Relaxed structures: PdPtGe

The amount of Co in PdPtGe was varied, by putting it in place of one Pt atom in cells of 24 and 12 atoms. In each cell the atoms and the lattice relaxed.

PdPtGe (I-4m2), relaxed in N12 (VASP):
{"group": "I-4m2", "cell": {"a": 3.994, "c": 6.115}, "sites": [["Ge", "2a", 0, 0, 0], ["Pd", "2c", 0, 0.5, 0.25], ["Pt", "2d", 0, 0.5, 0.75]]}

PdPtGe (I-4m2), relaxed in r2SCAN+rVV10 (our DFT code):
{"group": "I-4m2", "cell": {"a": 3.985, "c": 6.162}, "sites": [["Ge", "2a", 0, 0, 0], ["Pd", "2c", 0, 0.5, 0.25], ["Pt", "2d", 0, 0.5, 0.75]]}

PdPtGe (I-4m2), relaxed in HSE06 (our DFT code):
{"group": "I-4m2", "cell": {"a": 3.987, "c": 6.195}, "sites": [["Ge", "2a", 0, 0, 0], ["Pd", "2c", 0, 0.5, 0.25], ["Pt", "2d", 0, 0.5, 0.75]]}

Co substituting for Pt in PdPtGe (I-4m2), 12.5% Co, relaxed in r2SCAN (our DFT code):
{"group": "I-4m2", "cell": {"a": 8.248, "c": 11.448}, "sites": [["Co", "2a", 0, 0, 0], ["Ge", "8i", 0, 0.2413, 0.1202], ["Ge", "8i", 0, 0.2502, 0.6256], ["Pd", "2c", 0, 0.5, 0.25], ["Pd", "2d", 0, 0.5, 0.75], ["Pd", "4e", 0, 0, 0.249], ["Pd", "8g", 0.2498, 0.2498, 0], ["Pt", "2b", 0, 0, 0.5], ["Pt", "4f", 0, 0.5, 0.001], ["Pt", "8h", 0.2486, 0.2514, 0.25]]}

Co substituting for Pt in PdPtGe (I-4m2), 12.5% Co, relaxed in PBEsol (our DFT code):
{"group": "I-4m2", "cell": {"a": 8.199, "c": 11.41}, "sites": [["Co", "2d", 0, 0.5, 0.75], ["Ge", "8i", 0, 0.2497, 0.3756], ["Ge", "8i", 0, 0.2592, 0.87], ["Pd", "2a", 0, 0, 0], ["Pd", "2b", 0, 0, 0.5], ["Pd", "4f", 0, 0.5, 0.5006], ["Pd", "8h", 0.2498, 0.2502, 0.25], ["Pt", "2c", 0, 0.5, 0.25], ["Pt", "4e", 0, 0, 0.2488], ["Pt", "8g", 0.2484, 0.2484, 0]]}

Co substituting for Pt in PdPtGe (I-4m2), 12.5% Co, relaxed in N12 (VASP):
{"group": "I-4m2", "cell": {"a": 8.207, "c": 11.403}, "sites": [["Co", "2d", 0, 0.5, 0.75], ["Ge", "8i", 0, 0.2497, 0.3755], ["Ge", "8i", 0, 0.2589, 0.8701], ["Pd", "2a", 0, 0, 0], ["Pd", "2b", 0, 0, 0.5], ["Pd", "4f", 0, 0.5, 0.5009], ["Pd", "8h", 0.2498, 0.2502, 0.75], ["Pt", "2c", 0, 0.5, 0.25], ["Pt", "4e", 0, 0, 0.2488], ["Pt", "8g", 0.2484, 0.2484, 0]]}

Co substituting for Pt in PdPtGe (I-4m2), 12.5% Co, relaxed in r2SCAN+rVV10 (our DFT code):
{"group": "I-4m2", "cell": {"a": 8.211, "c": 11.419}, "sites": [["Co", "2a", 0, 0, 0], ["Ge", "8i", 0, 0.2411, 0.1202], ["Ge", "8i", 0, 0.2503, 0.6256], ["Pd", "2c", 0, 0.5, 0.25], ["Pd", "2d", 0, 0.5, 0.75], ["Pd", "4e", 0, 0, 0.2491], ["Pd", "8g", 0.2499, 0.2499, 0], ["Pt", "2b", 0, 0, 0.5], ["Pt", "4f", 0, 0.5, 0.001], ["Pt", "8h", 0.2485, 0.2515, 0.25]]}

Co substituting for Pt in PdPtGe (I-4m2), 12.5% Co, relaxed in HSE06 (our DFT code):
{"group": "I-4m2", "cell": {"a": 8.197, "c": 11.508}, "sites": [["Co", "2a", 0, 0, 0], ["Ge", "8i", 0, 0.2421, 0.121], ["Ge", "8i", 0, 0.2507, 0.6257], ["Pd", "2c", 0, 0.5, 0.25], ["Pd", "2d", 0, 0.5, 0.75], ["Pd", "4e", 0, 0, 0.2489], ["Pd", "8g", 0.2492, 0.2492, 0], ["Pt", "2b", 0, 0, 0.5], ["Pt", "4f", 0, 0.5, 0.0009], ["Pt", "8h", 0.2488, 0.2512, 0.25]]}

Co substituting for Pt in PdPtGe (I-4m2), 25% Co, relaxed in r2SCAN (our DFT code):
{"group": "I-42m", "cell": {"a": 5.693, "c": 11.825}, "sites": [["Co", "2a", 0, 0, 0], ["Ge", "8i", 0.2362, 0.2362, 0.1209], ["Pd", "4c", 0, 0.5, 0], ["Pd", "4e", 0, 0, 0.2571], ["Pt", "2b", 0, 0, 0.5], ["Pt", "4d", 0, 0.5, 0.25]]}

Co substituting for Pt in PdPtGe (I-4m2), 25% Co, relaxed in PBEsol (our DFT code):
{"group": "I-42m", "cell": {"a": 5.657, "c": 11.801}, "sites": [["Co", "2a", 0, 0, 0], ["Ge", "8i", 0.2356, 0.2356, 0.121], ["Pd", "4c", 0, 0.5, 0], ["Pd", "4e", 0, 0, 0.258], ["Pt", "2b", 0, 0, 0.5], ["Pt", "4d", 0, 0.5, 0.25]]}

Co substituting for Pt in PdPtGe (I-4m2), 25% Co, relaxed in N12 (VASP):
{"group": "I-42m", "cell": {"a": 5.674, "c": 11.737}, "sites": [["Co", "2a", 0, 0, 0], ["Ge", "8i", 0.2363, 0.2363, 0.1209], ["Pd", "4c", 0, 0.5, 0], ["Pd", "4e", 0, 0, 0.2567], ["Pt", "2b", 0, 0, 0.5], ["Pt", "4d", 0, 0.5, 0.25]]}

Co substituting for Pt in PdPtGe (I-4m2), 25% Co, relaxed in r2SCAN+rVV10 (our DFT code):
{"group": "I-42m", "cell": {"a": 5.675, "c": 11.766}, "sites": [["Co", "2a", 0, 0, 0], ["Ge", "8i", 0.236, 0.236, 0.1209], ["Pd", "4c", 0, 0.5, 0], ["Pd", "4e", 0, 0, 0.2572], ["Pt", "2b", 0, 0, 0.5], ["Pt", "4d", 0, 0.5, 0.25]]}

Co substituting for Pt in PdPtGe (I-4m2), 25% Co, relaxed in HSE06 (our DFT code):
{"group": "I-42m", "cell": {"a": 5.738, "c": 11.543}, "sites": [["Co", "2a", 0, 0, 0], ["Ge", "8i", 0.2379, 0.2379, 0.1206], ["Pd", "4c", 0, 0.5, 0], ["Pd", "4e", 0, 0, 0.2541], ["Pt", "2b", 0, 0, 0.5], ["Pt", "4d", 0, 0.5, 0.25]]}
